Relaxed structures: Rb2Pd3Se4

In Rb2Pd3Se4, every Rb atom was replaced by Na, K or Cs. Each began in the structure of Rb2Pd3Se4, and the atoms and the lattice relaxed within its symmetry.

K2Pd3Se4 (Fddd), relaxed in PBEsol (GPAW):
{"group": "Fddd", "origin": 2, "cell": {"a": 6.301, "b": 10.927, "c": 25.828}, "sites": [["K", "16g", 0.125, 0.125, 0.5521], ["Pd", "8a", 0.125, 0.125, 0.125], ["Pd", "16g", 0.125, 0.125, 0.3741], ["Se", "32h", 0.1196, 0.2916, 0.0612]]}

Cs2Pd3Se4 (Fddd), relaxed in PBEsol (GPAW):
{"group": "Fddd", "origin": 2, "cell": {"a": 6.408, "b": 11.192, "c": 28.34}, "sites": [["Cs", "16g", 0.125, 0.125, 0.5488], ["Pd", "8a", 0.125, 0.125, 0.125], ["Pd", "16g", 0.125, 0.125, 0.3748], ["Se", "32h", 0.1236, 0.291, 0.0682]]}

Cs2Pd3Se4 (Fddd), held on the lattice of Rb2Pd3Se4, relaxed in PBEsol (GPAW) (doubtful):
{"group": "Fddd", "origin": 2, "cell": {"a": 6.347, "b": 11.075, "c": 26.922}, "sites": [["Cs", "16g", 0.125, 0.125, 0.5488], ["Pd", "8a", 0.125, 0.125, 0.125], ["Pd", "16g", 0.125, 0.125, 0.3751], ["Se", "32h", 0.1243, 0.2908, 0.1851]]}
